Relaxed structures: Mg2Zn5S7

One point defect at a time was put into Mg2Zn5S7: Mg vacancy (site 2 of 2); S vacancy (site 3 of 7); Zn vacancy (site 1 of 5). The perfect cell has 42 atoms. Its lattice was held, and the atoms relaxed.

A neutral Mg vacancy (site 2 of 2) in Mg2Zn5S7 (R3m), 42-atom cell, spin-polarized, relaxed in r2SCAN:
41
Lattice="0 -6.6825 0 -5.7872 -3.3413 0 0 2.2275 -22.1878" pbc="T T T"
S -3.848 -4.453 -20.001
S 0 -4.469 -20.001
S -1.939 -1.112 -20.001
Mg -3.873 -6.677 -19.079
Mg -1.914 -3.336 -19.079
Mg 0 -0.021 -19.081
S -3.918 -6.648 -16.646
S -1.87 -3.307 -16.646
S 0 -0.062 -16.646
Mg -1.932 -5.567 -15.733
Mg -3.855 -2.226 -15.733
S -1.929 -5.567 -13.272
S -3.858 -2.225 -13.272
S 0 -2.225 -13.301
Zn -3.893 -6.66 -12.564
Zn -1.895 -3.319 -12.564
Zn 0 -0.037 -12.563
S -3.861 -6.68 -10.193
S -1.926 -3.338 -10.193
S 0 -0.001 -10.192
Zn -1.929 -5.567 -9.452
Zn -3.858 -2.226 -9.452
Zn 0 -2.226 -9.441
S -1.929 -5.568 -7.102
S -3.858 -2.227 -7.102
S 0 -2.227 -7.094
Zn -3.858 -6.683 -6.342
Zn -1.929 -3.341 -6.342
Zn 0 0.001 -6.343
S -3.858 -6.684 -4.009
S -1.929 -3.343 -4.009
S 0 0.001 -4.01
Zn -3.858 -4.456 -3.239
Zn 0 -4.456 -3.234
Zn -1.929 -1.115 -3.239
S -3.858 -4.457 -0.91
S 0 -4.457 -0.903
S -1.929 -1.116 -0.91
Zn -3.855 -6.683 -0.131
Zn -1.932 -3.342 -0.131
Zn 0 -0.005 -0.131

A neutral Mg vacancy (site 2 of 2) in Mg2Zn5S7 (R3m), 42-atom cell, spin-polarized, relaxed in PBEsol:
41
Lattice="0 -6.6444 0 -5.7542 -3.3222 0 0 2.2148 -22.1047" pbc="T T T"
S -3.823 -4.425 -19.933
S 0 -4.448 -19.933
S -1.931 -1.103 -19.933
Mg -3.855 -6.637 -18.971
Mg -1.9 -3.315 -18.971
Mg 0 -0.025 -18.971
S -3.981 -6.56 -16.548
S -1.773 -3.237 -16.548
S 0 -0.165 -16.547
Mg -1.919 -5.535 -15.711
Mg -3.835 -2.213 -15.711
S 0 -2.212 -13.271
S -1.918 -5.534 -13.224
S -3.836 -2.212 -13.224
Zn -3.874 -6.62 -12.524
Zn -1.88 -3.298 -12.524
Zn 0 -0.041 -12.524
S -3.838 -6.641 -10.159
S -1.916 -3.319 -10.159
S 0 -0.001 -10.158
Zn -1.918 -5.535 -9.422
Zn -3.836 -2.213 -9.422
Zn 0 -2.213 -9.412
S -1.918 -5.537 -7.079
S -3.836 -2.214 -7.079
S 0 -2.214 -7.073
Zn -3.836 -6.644 -6.323
Zn -1.918 -3.322 -6.323
Zn 0 0.001 -6.324
S -3.836 -6.646 -3.999
S -1.918 -3.324 -3.999
S 0 0.001 -4
Zn -3.836 -4.431 -3.23
Zn 0 -4.43 -3.223
Zn -1.918 -1.108 -3.23
S -3.836 -4.432 -0.913
S 0 -4.432 -0.903
S -1.918 -1.109 -0.913
Zn -3.833 -6.644 -0.125
Zn -1.921 -3.322 -0.125
Zn 0 -0.006 -0.125

A neutral S vacancy (site 3 of 7) in Mg2Zn5S7 (R3m), 42-atom cell, relaxed in r2SCAN:
41
Lattice="0 -6.6825 0 -5.7872 -3.3413 0 0 2.2275 -22.1878" pbc="T T T"
S -3.836 -4.392 -19.958
S 0 -4.401 -19.967
S -1.951 -1.051 -19.958
Mg 0 0.044 -19.079
Mg -3.881 -6.61 -19.03
Mg -1.906 -3.269 -19.03
S -3.93 -6.535 -16.561
S -1.857 -3.193 -16.561
S 0 0.074 -16.63
Mg -1.932 -5.463 -15.762
Mg -3.855 -2.122 -15.762
Mg 0 -2.048 -15.428
S -1.872 -5.565 -13.32
S -3.915 -2.223 -13.32
Zn 0 -0.671 -12.783
Zn -3.695 -6.733 -12.521
Zn -2.092 -3.392 -12.521
S 0 -0.095 -10.353
S -3.875 -6.721 -10.225
S -1.912 -3.38 -10.225
Zn -1.887 -5.647 -9.508
Zn -3.901 -2.306 -9.508
Zn 0 -2.228 -9.439
S -1.921 -5.603 -7.152
S -3.866 -2.262 -7.152
S 0 -2.256 -7.109
Zn -3.849 -6.717 -6.368
Zn -1.938 -3.376 -6.368
Zn 0 -0.022 -6.35
S -3.856 -6.687 -4.023
S -1.931 -3.346 -4.023
S 0 0 -4.012
Zn -3.857 -4.457 -3.24
Zn 0 -4.451 -3.237
Zn -1.93 -1.116 -3.24
S -3.859 -4.431 -0.895
S 0 -4.424 -0.888
S -1.928 -1.09 -0.895
Zn -3.852 -6.655 -0.112
Zn 0 -6.652 -0.12
Zn -1.936 -3.314 -0.112

A neutral S vacancy (site 3 of 7) in Mg2Zn5S7 (R3m), 42-atom cell, relaxed in PBEsol:
41
Lattice="0 -6.6444 0 -5.7542 -3.3222 0 0 2.2148 -22.1047" pbc="T T T"
S -3.812 -4.39 -19.903
S 0 -4.406 -19.909
S -1.942 -1.068 -19.903
Mg -3.861 -6.596 -18.955
Mg -1.893 -3.274 -18.955
Mg 0 0.011 -18.995
S -3.921 -6.529 -16.488
S -1.833 -3.207 -16.488
S 0 0.002 -16.543
Mg -1.918 -5.472 -15.69
Mg -3.836 -2.15 -15.69
Mg 0 -2.097 -15.282
S -1.857 -5.534 -13.244
S -3.897 -2.212 -13.244
Zn 0 -0.529 -12.674
Zn -3.772 -6.628 -12.505
Zn -1.982 -3.306 -12.505
S 0 -0.071 -10.292
S -3.86 -6.657 -10.199
S -1.894 -3.334 -10.199
Zn -1.89 -5.584 -9.482
Zn -3.864 -2.262 -9.482
Zn 0 -2.206 -9.393
S -1.913 -5.557 -7.136
S -3.841 -2.234 -7.136
S 0 -2.23 -7.079
Zn -3.825 -6.667 -6.348
Zn -1.929 -3.345 -6.348
Zn 0 -0.006 -6.336
S -3.833 -6.648 -4.016
S -1.921 -3.326 -4.016
S 0 0.003 -4.008
Zn -3.837 -4.432 -3.238
Zn 0 -4.425 -3.233
Zn -1.918 -1.109 -3.238
S -3.838 -4.417 -0.904
S 0 -4.411 -0.896
S -1.917 -1.095 -0.904
Zn -3.83 -6.629 -0.126
Zn 0 -6.628 -0.131
Zn -1.924 -3.307 -0.126

A neutral Zn vacancy (site 1 of 5) in Mg2Zn5S7 (R3m), 42-atom cell, spin-polarized, relaxed in r2SCAN:
41
Lattice="0 -6.6825 0 -5.7872 -3.3413 0 0 2.2275 -22.1878" pbc="T T T"
S 0 -4.455 -20.156
S -3.858 -4.455 -19.95
S -1.929 -1.114 -19.95
Mg -3.923 -6.72 -19.144
Mg -1.864 -3.379 -19.144
Mg 0 0.075 -19.143
S -3.863 -6.686 -16.675
S -1.924 -3.345 -16.675
S 0 0.006 -16.675
Mg -1.932 -5.57 -15.775
Mg -3.856 -2.229 -15.775
Mg 0 -2.225 -15.775
S -1.93 -5.57 -13.305
S -3.857 -2.228 -13.305
S 0 -2.227 -13.305
Zn -3.859 -6.683 -12.535
Zn -1.929 -3.342 -12.535
Zn 0 0 -12.538
S -3.858 -6.683 -10.187
S -1.929 -3.341 -10.187
S 0 0 -10.19
Zn -1.928 -5.57 -9.432
Zn -3.859 -2.228 -9.432
Zn 0 -2.226 -9.432
S -1.926 -5.57 -7.083
S -3.861 -2.229 -7.083
S 0 -2.224 -7.083
Zn -3.858 -6.682 -6.336
Zn -1.929 -3.341 -6.336
Zn 0 0 -6.31
S -3.858 -6.682 -3.998
S -1.929 -3.341 -3.998
S 0 0 -3.969
Zn -3.853 -4.457 -3.207
Zn 0 -4.449 -3.207
Zn -1.934 -1.116 -3.207
S -3.747 -4.519 -0.903
S 0 -4.326 -0.903
S -2.04 -1.177 -0.903
Zn -3.858 -6.682 -0.054
Zn -1.929 -3.341 -0.054

A neutral Zn vacancy (site 1 of 5) in Mg2Zn5S7 (R3m), 42-atom cell, spin-polarized, relaxed in PBEsol (doubtful):
41
Lattice="0 -6.6444 0 -5.7542 -3.3222 0 0 2.2148 -22.1047" pbc="T T T"
S 0 -4.43 -20.163
S -3.836 -4.43 -19.933
S -1.918 -1.108 -19.933
Mg -3.912 -6.688 -19.099
Mg -1.843 -3.366 -19.099
Mg 0 0.087 -19.098
S -3.84 -6.647 -16.628
S -1.914 -3.325 -16.628
S 0 0.005 -16.627
Mg -1.92 -5.538 -15.709
Mg -3.834 -2.216 -15.709
Mg 0 -2.213 -15.709
S -1.919 -5.538 -13.234
S -3.835 -2.215 -13.234
S 0 -2.214 -13.234
Zn -3.837 -6.645 -12.472
Zn -1.918 -3.323 -12.472
Zn 0 0 -12.473
S -3.836 -6.644 -10.135
S -1.918 -3.322 -10.135
S 0 0 -10.135
Zn -1.918 -5.537 -9.381
Zn -3.836 -2.215 -9.381
Zn 0 -2.214 -9.381
S -1.917 -5.538 -7.045
S -3.837 -2.216 -7.045
S 0 -2.213 -7.045
Zn -3.836 -6.644 -6.292
Zn -1.918 -3.322 -6.292
Zn 0 0 -6.276
S -3.836 -6.644 -3.97
S -1.918 -3.322 -3.97
S 0 0 -3.957
Zn -3.833 -4.432 -3.164
Zn 0 -4.426 -3.164
Zn -1.921 -1.109 -3.164
S -3.8 -4.449 -0.884
S 0 -4.389 -0.884
S -1.954 -1.127 -0.884
Zn -3.837 -6.643 -0.129
Zn -1.918 -3.321 -0.129
